Relaxed structures: La6PSb5

Films of La6PSb5 with (010) faces were cut to different thicknesses. Each has the bulk's composition, and bare surfaces. Indices refer to the conventional cell of the ordered crystal (C2/m). On the cubic axes of the simpler crystal in which P and Sb aren't told apart, (010) is of the type {110}. The in-plane lattice was held at the bulk's, and all atoms relaxed.

The (010) surface of La6PSb5 (C2/m), 6.8 Å film, relaxed in r2SCAN:
12
Lattice="7.9356 -0.0018 0 -2.652 7.4884 0 0 0 17.6359" pbc="T T F"
Sb 0 0 6.463
Sb 2.642 3.743 6.463
La 5.215 1.767 6.763
La 0.069 5.72 6.763
P 3.968 -0.001 8.818
La 1.373 1.835 8.818
Sb -1.326 3.744 8.818
La 3.911 5.652 8.818
La 5.215 1.767 10.873
La 0.069 5.72 10.873
Sb 0 0 11.173
Sb 2.642 3.743 11.173

The (010) surface of La6PSb5 (C2/m), 6.8 Å film, relaxed in PBEsol:
12
Lattice="7.8026 0 0 -2.6059 7.365 0 0 0 17.6359" pbc="T T F"
Sb 0 0 6.5
Sb 2.598 3.682 6.5
La 5.12 1.728 6.791
La 0.076 5.637 6.791
P 3.901 0 8.818
La 1.353 1.803 8.818
Sb -1.303 3.682 8.818
La 3.844 5.562 8.818
La 5.12 1.728 10.845
La 0.076 5.637 10.845
Sb 0 0 11.136
Sb 2.598 3.682 11.136

The (010) surface of La6PSb5 (C2/m), 13.5 Å film, relaxed in r2SCAN:
24
Lattice="7.9356 -0.0018 0 -2.652 7.4884 0 0 0 24.3935" pbc="T T F"
Sb 0 0 6.41
Sb 2.642 3.743 6.426
La 5.214 1.77 6.736
La 0.069 5.716 6.736
P 3.968 -0.001 8.703
La 1.383 1.815 8.678
Sb -1.326 3.744 8.726
La 3.901 5.672 8.678
La 5.262 1.817 11.031
Sb 2.642 3.743 11.047
La 0.022 5.669 11.031
Sb 0 0 11.098
Sb 3.968 -0.001 13.346
Sb -1.326 3.744 13.296
La 1.348 1.925 13.363
La 3.936 5.561 13.363
Sb 0 0 15.667
La 5.227 1.927 15.716
P 2.642 3.743 15.69
La 0.057 5.559 15.716
La 1.395 1.972 17.657
La 3.888 5.514 17.657
Sb 3.968 -0.001 17.967
Sb -1.326 3.744 17.983

The (010) surface of La6PSb5 (C2/m), 13.5 Å film, relaxed in PBEsol:
24
Lattice="7.8026 0 0 -2.6059 7.365 0 0 0 24.3935" pbc="T T F"
Sb 0 0 6.485
Sb 2.598 3.682 6.508
La 5.12 1.731 6.824
La 0.077 5.634 6.824
P 3.901 0 8.79
La 1.36 1.781 8.765
Sb -1.303 3.682 8.787
La 3.837 5.584 8.765
La 5.167 1.782 11.037
La 0.029 5.583 11.037
Sb 0 0 11.118
Sb 2.598 3.682 11.053
Sb 3.901 0 13.34
Sb -1.303 3.682 13.275
La 1.332 1.9 13.356
La 3.864 5.465 13.356
Sb 0 0 15.606
La 5.14 1.902 15.628
P 2.598 3.682 15.603
La 0.057 5.463 15.628
La 1.38 1.951 17.57
La 3.817 5.414 17.57
Sb 3.901 0 17.886
Sb -1.303 3.682 17.909

The (010) surface of La6PSb5 (C2/m), 20.3 Å film, relaxed in r2SCAN:
36
Lattice="7.9356 -0.0018 0 -2.652 7.4884 0 0 0 31.1511" pbc="T T F"
Sb 0 0 6.342
Sb 2.642 3.743 6.358
La 5.213 1.769 6.674
La 0.07 5.717 6.674
P 3.968 -0.001 8.649
La 1.381 1.815 8.639
La 3.903 5.672 8.639
Sb -1.326 3.744 8.667
Sb 0 0 11.03
La 5.262 1.813 10.958
Sb 2.642 3.743 10.982
La 0.022 5.673 10.958
Sb -1.326 3.744 13.232
Sb 3.968 -0.001 13.29
La 1.358 1.935 13.366
La 3.926 5.551 13.366
Sb 0 0 15.576
La 5.207 1.954 15.576
P 2.642 3.743 15.576
La 0.076 5.533 15.576
La 1.358 1.935 17.785
La 3.926 5.551 17.785
Sb 3.968 -0.001 17.861
Sb -1.326 3.744 17.919
Sb 0 0 20.121
La 5.262 1.813 20.193
Sb 2.642 3.743 20.169
La 0.022 5.673 20.193
P 3.968 -0.001 22.502
La 1.381 1.815 22.512
Sb -1.326 3.744 22.484
La 3.903 5.672 22.512
La 5.213 1.769 24.477
La 0.07 5.717 24.477
Sb 0 0 24.81
Sb 2.642 3.743 24.793

The (010) surface of La6PSb5 (C2/m), 20.3 Å film, relaxed in PBEsol:
36
Lattice="7.8026 0 0 -2.6059 7.365 0 0 0 31.1511" pbc="T T F"
Sb 0 0 6.473
Sb 2.598 3.682 6.496
La 5.119 1.731 6.818
La 0.078 5.634 6.818
P 3.901 0 8.786
La 1.358 1.78 8.782
Sb -1.303 3.682 8.783
La 3.839 5.585 8.782
La 5.168 1.78 11.032
La 0.029 5.585 11.032
Sb 0 0 11.112
Sb 2.598 3.682 11.05
Sb 3.901 0 13.334
Sb -1.303 3.682 13.258
La 1.341 1.91 13.413
La 3.856 5.455 13.413
Sb 0 0 15.576
La 5.125 1.927 15.576
P 2.598 3.682 15.576
La 0.072 5.438 15.576
La 1.341 1.91 17.738
La 3.856 5.455 17.738
Sb 3.901 0 17.817
Sb -1.303 3.682 17.893
Sb 0 0 20.039
La 5.168 1.78 20.119
Sb 2.598 3.682 20.101
La 0.029 5.585 20.119
P 3.901 0 22.365
La 1.358 1.78 22.369
Sb -1.303 3.682 22.368
La 3.839 5.585 22.369
La 5.119 1.731 24.333
La 0.078 5.634 24.333
Sb 0 0 24.678
Sb 2.598 3.682 24.655
